Relaxed structures: Ir3Te4Se4

One point defect at a time was put into Ir3Te4Se4: Ir-on-Te antisite (site 2 of 2); Te-on-Ir antisite (site 1 of 3); Se interstitial. The perfect cell has 33 atoms. Its lattice was held, and the atoms relaxed.

A neutral Ir-on-Te antisite (site 2 of 2) in Ir3Te4Se4 (P-1), 33-atom cell, relaxed in PBEsol:
33
Lattice="6.1213 6.1511 0.1564 6.1644 0.0429 -6.2022 -6.1576 6.0335 -6.239" pbc="T T T"
Te 5.351 10.19 -11.527
Se 5.22 6.95 -10.058
Se 2.283 8.403 -10.024
Se -0.847 6.826 -9.94
Ir 2.983 6.126 -9.289
Ir 6.094 9.224 -9.241
Se 0.751 5.314 -8.604
Se 3.829 3.843 -8.546
Se 3.794 10.014 -8.378
Te 3.896 6.856 -6.895
Te 0.523 8.278 -6.884
Te 6.86 8.3 -6.896
Te 10.125 6.893 -6.846
Ir 3.076 3.042 -6.225
Ir -1.534 6.693 -6.182
Ir -3.033 9.036 -6.106
Ir 2.957 9.149 -6.083
Te -3.777 5.511 -5.647
Te -0.829 4 -5.542
Te 5.414 3.882 -5.42
Te 2.166 5.332 -5.368
Te 8.255 5.368 -5.442
Se 2.296 2.257 -3.911
Se 2.25 8.41 -3.799
Se 5.327 6.926 -3.744
Ir -0.013 3.077 -3.138
Ir 6.109 3.076 -3.04
Ir 3.08 6.107 -3.011
Ir 9.159 6.145 -2.994
Se 6.895 5.382 -2.338
Se 3.827 3.779 -2.218
Se 0.845 5.292 -2.246
Te 0.839 2.109 -0.818

A neutral Te-on-Ir antisite (site 1 of 3) in Ir3Te4Se4 (P-1), 33-atom cell, relaxed in PBEsol:
{"group": "P-1", "cell": {"a": 8.679, "b": 8.745, "c": 10.642, "alpha": 90.61, "beta": 90.97, "gamma": 119.2}, "sites": [["Ir", "1f", 0.5, 0, 0.5], ["Ir", "1h", 0.5, 0.5, 0.5], ["Ir", "2i", 0.1653, 0.8281, 0.8419], ["Ir", "2i", 0.1698, 0.3405, 0.8355], ["Ir", "2i", 0.3317, 0.6664, 0.1662], ["Se", "2i", 0.1612, 0.078, 0.7349], ["Se", "2i", 0.1641, 0.824, 0.2067], ["Se", "2i", 0.1675, 0.5842, 0.9595], ["Se", "2i", 0.1859, 0.8244, 0.4458], ["Se", "2i", 0.4971, 0.2507, 0.6249], ["Se", "2i", 0.4971, 0.5013, 0.1305], ["Te", "1b", 0, 0, 0.5], ["Te", "2i", 0.0805, 0.4184, 0.3005], ["Te", "2i", 0.0996, 0.1756, 0.0463], ["Te", "2i", 0.2261, 0.4833, 0.6142], ["Te", "2i", 0.2994, 0.2695, 0.333], ["Te", "2i", 0.414, 0.0934, 0.9704], ["Te", "2i", 0.4166, 0.8339, 0.71]]}

A neutral Se interstitial in Ir3Te4Se4 (P-1), 33-atom cell, relaxed in PBEsol:
34
Lattice="6.1213 6.1511 0.1564 6.1644 0.0429 -6.2022 -6.1576 6.0335 -6.239" pbc="T T T"
Te 5.391 10.077 -11.571
Se 5.273 6.967 -10.083
Se 2.26 8.347 -10.09
Se -0.8 6.852 -10.002
Ir -3.042 6.064 -9.276
Ir 3.041 6.097 -9.344
Ir 6.104 9.2 -9.253
Ir 0.015 9.113 -9.211
Se 0.797 5.309 -8.618
Se 3.88 3.867 -8.493
Se 3.859 9.965 -8.374
Te 3.723 6.92 -7.011
Te -2.136 6.797 -6.924
Te 10.138 6.933 -6.872
Te 0.729 8.235 -6.894
Te 6.894 8.627 -6.907
Ir 3.078 3.064 -6.191
Ir -3.082 9.08 -6.172
Se 6.139 6.14 -6.112
Ir 3.038 9.189 -6.09
Te -4.03 5.321 -5.494
Te -0.857 4.012 -5.354
Te 2.139 5.346 -5.352
Te 5.383 3.653 -5.318
Te 8.554 5.359 -5.213
Se 2.274 2.259 -3.889
Se 2.227 8.365 -3.835
Se 5.318 6.935 -3.525
Ir -0.005 3.042 -3.089
Ir 3.057 6.117 -3.011
Se 0.794 5.301 -2.497
Se 3.884 3.869 -2.189
Se 7.003 5.312 -2.142
Te 0.848 2.073 -0.824
